Mg2SnCdS4 (C2/m)

Mg2SnCdS4 was built from Mg2SnZnSe4 (C2/m; itself made from MgZnO2 by substitution) by replacing Zn by Cd, then replacing Se by S.

VASP relaxed the cell in PBEsol, with PBE PAW potentials (Mg, S, Cd, Sn_d), a 450 eV cutoff, Gaussian smearing of 0.02 eV. That geometry also served for the hybrid HSE06 (VASP). A copy was also relaxed with the machine-learned potential PET-MAD-S 1.6.

Computing times, on virtual CPUs of a shared Intel Xeon server
Method | k-points | One run
PBEsol (VASP) | 6×6×4 | 1.7 min on 1 CPU
HLE17 (VASP) | 6×6×4 | 6.7 min on 1 CPU
B3LYP (VASP) | 4×4×2 | 6.4 min on 8 CPUs
HSE06 (VASP) | 4×4×2 | 5.5 min on 8 CPUs
PET-MAD-S 1.6 | n/a | under 1 s on 1 CPU
One run is the wall time to compute the 8-atom cell from scratch, at fixed geometry with those k-points, plus any analysis of its bands, orbitals and charges, which differs between methods.

The formation energy's elemental references include the S8 molecule.

data_Mg2SnCdS4
_symmetry_space_group_name_H-M 'C2/m'
_symmetry_Int_Tables_number 12
_cell_length_a 12.766
_cell_length_b 3.806
_cell_length_c 6.569
_cell_angle_alpha 90
_cell_angle_beta 99.85
_cell_angle_gamma 90
loop_
_atom_site_label
_atom_site_fract_x
_atom_site_fract_y
_atom_site_fract_z
Mg1 0.2467 0 0.2507
Cd1 0 0 0.5
S1 0.3672 0 0.6111
S2 0.861 0 0.1301
Sn1 0 0.5 0

Property | Method and value
Band gap (eV) | PBEsol gives 0.62, HSE06 gives 1.33
Formation energy (eV/atom) | PBEsol gives −0.948, PET-MAD-S 1.6 gives −1.103
Volume per atom (Å³) | PBEsol gives 19.66, PET-MAD-S 1.6 gives 20.05
Mean static permittivity | PBEsol gives 36.7
Bulk modulus (GPa) | PBEsol gives 74, PET-MAD-S 1.6 gives 70
Harmonic-mean electron mass (m_e) | PBEsol gives 0.317

In PBEsol the gap is indirect; the valence edge is mainly S p and Sn s; the conduction edge is mainly Cd s and Mg s. The hybrid B3LYP in the program VASP disagrees on the band gap, giving 1.73 eV.

At 0 K, PBEsol finds no imaginary vibration at the zone centre.